Computed properties of Ti2TaW2N5 (P3m1)

The starting structure is that of WN (P-6m2), with 2/5 of the W replaced by Ti and 1/5 of the W replaced by Ta in one ordered arrangement.

Our DFT code relaxed the cell in r2SCAN, with our DFT code's soft PAW datasets, plane waves to 500 eV, Gaussian smearing of 0.1 eV. A copy was also relaxed with PBEsol (our DFT code).

Computing times, on virtual CPUs of a shared AMD EPYC server
Method | k-points | One run
r2SCAN (our DFT code) | 13×13×2 | 47 s on 1 CPU
PBEsol (our DFT code) | 13×13×2 | 29 s on 1 CPU
OFR2 (VASP) | 13×13×2 | not given
r2SCAN+SOC (VASP) | 13×13×2 | not given
HSE06 (our DFT code) | 12×12×2 | 60 s on 4 CPUs
HSEsol+SOC (our DFT code) | 12×12×2 | 2.8 min on 12 CPUs
One run is the wall time to compute the 10-atom cell from scratch, at fixed geometry with those k-points, plus any analysis of its bands, orbitals and charges, which differs between methods.

The resistivity is only the part that phonons cause in a perfect, ordered crystal, by the Boltzmann equation with harmonic phonons and no thermal expansion. In tests, half of 74 compounds measured 1.1 to 2 times r2SCAN's value, or 1.2 to 2.1 times PBEsol's, in part from their defects. A quarter measured more, carbides often several times as much, and a few about a third less than was computed. Spin-orbit coupling is left out, and can matter with Ta or W: in tests with Ta, W, Re, Ir and Pt, leaving it out put the resistivity 4 to 36% low. The mean over directions is the inverse of the mean conductivity, and is near a polycrystal's value.

Property | Method and value
Formation energy (eV/atom) | r2SCAN gives −1.040, PBEsol gives −1.083
Volume per atom (Å³) | r2SCAN gives 10.12, PBEsol gives 9.97
Resistivity from phonons at 300 K (mean over directions), in μΩ cm | r2SCAN gives 68.5, PBEsol gives 50.4
Bulk modulus (GPa) | PBEsol gives 338

It has no band gap in r2SCAN, and the states at the Fermi level are mainly Ti d and W d. It has none in HSE06 or HSEsol+SOC either.

At 0 K, r2SCAN finds no imaginary vibration in a supercell of 500 atoms.

data_Ti2TaW2N5
_symmetry_space_group_name_H-M 'P3m1'
_symmetry_Int_Tables_number 156
_cell_length_a 2.893
_cell_length_b 2.893
_cell_length_c 13.968
_cell_angle_alpha 90
_cell_angle_beta 90
_cell_angle_gamma 120
loop_
_atom_site_label
_atom_site_fract_x
_atom_site_fract_y
_atom_site_fract_z
N1 0 0 0.9972
N2 0 0 0.204
N3 0 0 0.4019
N4 0 0 0.5984
N5 0 0 0.799
Ti1 0.3333 0.6667 0.7047
Ti2 0.3333 0.6667 0.8944
Ta1 0.3333 0.6667 0.0954
W1 0.3333 0.6667 0.3014
W2 0.3333 0.6667 0.5037